Cd8ZrTi3O16 (P2)

This crystal was derived from Zn2TiO4 (P4322) by replacing Zn by Cd, then replacing 25% of the Ti by Zr in an ordered pattern.

We optimised the atoms and lattice with plane-wave r2SCAN in VASP, keeping the symmetry. We then ran the hybrid HSE06 (VASP) on the result. For comparison we relaxed it with PBEsol (VASP).

Computing times, on virtual CPUs of a shared Intel Xeon server
Method | k-points | One run
r2SCAN (VASP) | 3×3×3 | 3.8 min on 8 CPUs
PBEsol (VASP) | 3×3×3 | 4.1 min on 4 CPUs
HSE06 (VASP) | 2×2×2 | 27 min on 16 CPUs
One run is the wall time to compute the 28-atom cell from scratch, at fixed geometry with those k-points, plus any analysis of its bands, orbitals and charges, which differs between methods.

Optical values are for the mean permittivity over polarisations, from direct transitions, broadened by 0.1 eV or more, and lack excitons, local fields and phonons. They have a k-mesh of their own (4×4×4), which can leave them a few per cent off. For HSE06 they come from the transitions of r2SCAN, all moved by the difference between the direct gaps, which can jump by a few tenths of an eV where that gap changes its k-point or its bands. The onset of absorption is not the band gap. In tests on known crystals, it was typically 23% too low in PBEsol and 8% too low in r2SCAN, but 9% too high with the hybrid HSE06. In tests on transparent crystals, the index at 589 nm was typically 11% too high in PBEsol and 6% too high in r2SCAN, and 3 or 4% off with the hybrid HSE06.

Monoclinic, P2 (No. 3), with a = 6.518 Å, b = 6.519 Å, c = 8.864 Å, β = 90.6°
O 2e (0.050, 0.284, 0.265), 2e (0.730, 0.041, 0.012), 2e (0.050, 0.715, 0.245), 2e (0.285, 0.948, 0.511), 2e (0.273, 0.490, 0.031), 2e (0.476, 0.283, 0.236), 2e (0.282, 0.522, 0.476), 2e (0.481, 0.716, 0.278)
Zr 1c (1/2, 0.259, 0)
Ti 2e (0.252, 0.500, 0.257), 1d (1/2, 0.747, 1/2)
Cd 1a (0, 0.262, 0), 2e (0.256, 0.997, 0.250), 1b (0, 0.744, 1/2), 2e (0.248, 0.249, 0.620), 2e (0.751, 0.747, 0.130)

Band gap (eV): r2SCAN gives 2.32, HSE06 gives 3.36, PBEsol gives 1.82
Formation energy (eV/atom): r2SCAN gives −2.199, PBEsol gives −1.996
Volume per atom (Å³): r2SCAN gives 13.45, PBEsol gives 13.29
Onset of strong absorption (10 per μm), in eV: r2SCAN gives 3.31, HSE06 gives 4.24, PBEsol gives 2.86
Reflectance at 589 nm (%): r2SCAN gives 16.1, HSE06 gives 13.3, PBEsol gives 20.3

In r2SCAN the gap is direct; the valence edge is mainly O p; the conduction edge is mainly Cd s, O s and O p.

Its r2SCAN energy of mixing from Cd2TiO4 and Cd2ZrO4 in the P4322 structure is +4 meV/atom.